Relaxed structures: BaAl2ZrO6

Hydrostatic pressure was applied to BaAl2ZrO6. The atoms and the lattice relaxed at each pressure.

BaAl2ZrO6 (P4/mmm), unstable to distortion according to a learned potential, relaxed in optB88-vdW (VASP):
{"group": "P4/mmm", "cell": {"a": 3.763, "c": 7.504}, "sites": [["Al", "2g", 0, 0, 0.2578], ["Ba", "1c", 0.5, 0.5, 0], ["O", "1a", 0, 0, 0], ["O", "1b", 0, 0, 0.5], ["O", "4i", 0, 0.5, 0.2871], ["Zr", "1d", 0.5, 0.5, 0.5]]}

BaAl2ZrO6 (P4/mmm), at 5 GPa, relaxed in r2SCAN (VASP):
{"group": "P4/mmm", "cell": {"a": 3.717, "c": 7.401}, "sites": [["Al", "2g", 0, 0, 0.2572], ["Ba", "1c", 0.5, 0.5, 0], ["O", "1a", 0, 0, 0], ["O", "1b", 0, 0, 0.5], ["O", "4i", 0, 0.5, 0.2867], ["Zr", "1d", 0.5, 0.5, 0.5]]}

BaAl2ZrO6 (P4/mmm), at 5 GPa, relaxed in PBEsol (Quantum ESPRESSO):
{"group": "P4/mmm", "cell": {"a": 3.706, "c": 7.38}, "sites": [["Al", "2g", 0, 0, 0.2564], ["Ba", "1c", 0.5, 0.5, 0], ["O", "1a", 0, 0, 0], ["O", "1b", 0, 0, 0.5], ["O", "4i", 0, 0.5, 0.2868], ["Zr", "1d", 0.5, 0.5, 0.5]]}

BaAl2ZrO6 (P4/mmm), at 5 GPa, relaxed in optB88-vdW (VASP):
{"group": "P4/mmm", "cell": {"a": 3.734, "c": 7.438}, "sites": [["Al", "2g", 0, 0, 0.2567], ["Ba", "1c", 0.5, 0.5, 0], ["O", "1a", 0, 0, 0], ["O", "1b", 0, 0, 0.5], ["O", "4i", 0, 0.5, 0.2864], ["Zr", "1d", 0.5, 0.5, 0.5]]}

BaAl2ZrO6 (P4/mmm), at 5 GPa, relaxed in LAK (VASP):
{"group": "P4/mmm", "cell": {"a": 3.744, "c": 7.456}, "sites": [["Al", "2g", 0, 0, 0.2579], ["Ba", "1c", 0.5, 0.5, 0], ["O", "1a", 0, 0, 0], ["O", "1b", 0, 0, 0.5], ["O", "4i", 0, 0.5, 0.2868], ["Zr", "1d", 0.5, 0.5, 0.5]]}

BaAl2ZrO6 (P4/mmm), at 10 GPa, relaxed in r2SCAN (VASP):
{"group": "P4/mmm", "cell": {"a": 3.692, "c": 7.347}, "sites": [["Al", "2g", 0, 0, 0.2564], ["Ba", "1c", 0.5, 0.5, 0], ["O", "1a", 0, 0, 0], ["O", "1b", 0, 0, 0.5], ["O", "4i", 0, 0.5, 0.2861], ["Zr", "1d", 0.5, 0.5, 0.5]]}

BaAl2ZrO6 (P4/mmm), at 10 GPa, relaxed in PBEsol (Quantum ESPRESSO):
{"group": "P4/mmm", "cell": {"a": 3.681, "c": 7.324}, "sites": [["Al", "2g", 0, 0, 0.2556], ["Ba", "1c", 0.5, 0.5, 0], ["O", "1a", 0, 0, 0], ["O", "1b", 0, 0, 0.5], ["O", "4i", 0, 0.5, 0.2863], ["Zr", "1d", 0.5, 0.5, 0.5]]}

BaAl2ZrO6 (P4/mmm), at 10 GPa, relaxed in optB88-vdW (VASP):
{"group": "P4/mmm", "cell": {"a": 3.708, "c": 7.381}, "sites": [["Al", "2g", 0, 0, 0.2559], ["Ba", "1c", 0.5, 0.5, 0], ["O", "1a", 0, 0, 0], ["O", "1b", 0, 0, 0.5], ["O", "4i", 0, 0.5, 0.2858], ["Zr", "1d", 0.5, 0.5, 0.5]]}

BaAl2ZrO6 (P4/mmm), at 10 GPa, relaxed in LAK (VASP):
{"group": "P4/mmm", "cell": {"a": 3.718, "c": 7.399}, "sites": [["Al", "2g", 0, 0, 0.257], ["Ba", "1c", 0.5, 0.5, 0], ["O", "1a", 0, 0, 0], ["O", "1b", 0, 0, 0.5], ["O", "4i", 0, 0.5, 0.2862], ["Zr", "1d", 0.5, 0.5, 0.5]]}

BaAl2ZrO6 (P4/mmm), at 20 GPa, relaxed in r2SCAN (VASP):
{"group": "P4/mmm", "cell": {"a": 3.648, "c": 7.254}, "sites": [["Al", "2g", 0, 0, 0.2552], ["Ba", "1c", 0.5, 0.5, 0], ["O", "1a", 0, 0, 0], ["O", "1b", 0, 0, 0.5], ["O", "4i", 0, 0.5, 0.2852], ["Zr", "1d", 0.5, 0.5, 0.5]]}

BaAl2ZrO6 (P4/mmm), at 20 GPa, relaxed in PBEsol (Quantum ESPRESSO):
{"group": "P4/mmm", "cell": {"a": 3.635, "c": 7.229}, "sites": [["Al", "2g", 0, 0, 0.2545], ["Ba", "1c", 0.5, 0.5, 0], ["O", "1a", 0, 0, 0], ["O", "1b", 0, 0, 0.5], ["O", "4i", 0, 0.5, 0.2854], ["Zr", "1d", 0.5, 0.5, 0.5]]}

BaAl2ZrO6 (P4/mmm), at 20 GPa, relaxed in optB88-vdW (VASP):
{"group": "P4/mmm", "cell": {"a": 3.661, "c": 7.283}, "sites": [["Al", "2g", 0, 0, 0.2547], ["Ba", "1c", 0.5, 0.5, 0], ["O", "1a", 0, 0, 0], ["O", "1b", 0, 0, 0.5], ["O", "4i", 0, 0.5, 0.2849], ["Zr", "1d", 0.5, 0.5, 0.5]]}

BaAl2ZrO6 (P4/mmm), at 20 GPa, relaxed in LAK (VASP):
{"group": "P4/mmm", "cell": {"a": 3.673, "c": 7.302}, "sites": [["Al", "2g", 0, 0, 0.2558], ["Ba", "1c", 0.5, 0.5, 0], ["O", "1a", 0, 0, 0], ["O", "1b", 0, 0, 0.5], ["O", "4i", 0, 0.5, 0.2853], ["Zr", "1d", 0.5, 0.5, 0.5]]}
